Crystal record: Al6B2N2As5P (P1)

Al6B2N2As5P was built from Al3BNP3 (Cm; itself made from AlP by substitution) by replacing 83.3% of the P by As in an ordered pattern.

How was it computed?
Structure relaxed by r2SCAN in the program VASP. Relaxed separately: PBEsol (VASP) and the machine-learned potential PET-OMat-S.

Computing times, on virtual CPUs of a shared Intel Xeon server
Method | k-points | One run
r2SCAN (VASP) | 5×5×5 | 3.4 min on 12 CPUs
PBEsol (VASP) | 5×5×5 | 3.1 min on 4 CPUs
HSE06 (VASP) | 6×6×6 | 1.8 h on 16 CPUs
PET-OMat-S | n/a | under 1 s on 1 CPU
One run is the wall time to compute the 16-atom cell from scratch, at fixed geometry with those k-points, plus any analysis of its bands, orbitals and charges, which differs between methods. HSE06 (VASP) takes its exact exchange from every second k-point along each axis.

The formation energy's elemental references include orthorhombic P.

Where are the atoms?
The crystal is triclinic, P1 (No. 1), with a = 6.228 Å, b = 7.228 Å, c = 7.321 Å, α = 60.4°, β = 89.3°, γ = 73.1°. Its sites are B (0.019, 0.525, 0.439), (0.008, 0.030, 0.437); N (0.117, 0.608, 0.222), (0.114, 0.112, 0.222); Al (0.026, 0.963, 0.062), (0.022, 0.464, 0.061), (0.513, 0.502, 0.739), (0.519, 0.005, 0.730), (0.444, 0.500, 0.269), (0.442, 0.010, 0.270); As (0.105, 0.653, 0.642), (0.108, 0.152, 0.641), (0.621, 0.113, 0.961), (0.620, 0.617, 0.960), (0.660, 0.623, 0.424); P (0.662, 0.124, 0.421).

What does the calculation predict?
Method | Formation energy (eV/atom) | Volume per atom (Å³) | Bulk modulus (GPa)
r2SCAN | −0.399 | 16.93 | n/a
PBEsol | −0.290 | 16.85 | n/a
PET-OMat-S | −0.293 | 17.27 | 87

It has no band gap in r2SCAN.

What is known of its stability?
At 0 K, PET-OMat-S finds no imaginary vibration in a supercell of 32 atoms. Its r2SCAN energy of mixing from Al3BNP3 and Al3BNAs3 in the Cm structure is −8 meV/atom.